Crystal record: ScHfNi4 (F-43m)

This crystal was modelled from ScZrCo4 (F-43m; itself made from ScIr2 by substitution) by replacing Zr by Hf, then replacing Co by Ni.

Method
GPAW relaxed the cell in PBEsol, with GPAW's PBE PAW data sets, plane waves to 650 eV, Gaussian smearing of 0.1 eV. A copy was also relaxed with the machine-learned potential PET-OMat-S.

Computing times, on virtual CPUs of a shared server
Method | k-points | One run
PBEsol (GPAW) | 9×9×9 | 2.3 min on 2 CPUs
PET-OMat-S | n/a | under 1 s on 1 CPU
One run is the wall time to compute the 6-atom cell from scratch, at fixed geometry with those k-points, plus any analysis of its bands, orbitals and charges, which differs between methods.

The density of states is a broadened average over interpolated bands, and can be 20% or more from the value at the Fermi level itself. The properties listed below are for a state with no moment on Ni.

Structure
Cubic, F-43m (No. 216), with a = 6.823 Å
Sc 4d (1/4, 1/4, 3/4)
Ni 16e (0.125, 0.125, 0.375)
Hf 4a (0, 0, 0)

Stability
At 0 K, PET-OMat-S finds no imaginary vibration in a supercell of 48 atoms.

Properties
Property | PBEsol | PET-OMat-S
Formation energy (eV/atom) | −0.523 | −0.502
Volume per atom (Å³) | 13.24 | 13.65
Bulk modulus (GPa) | n/a | 159
Density of states at E_F (states/eV per atom) | 0.67 | n/a

It has no band gap in PBEsol.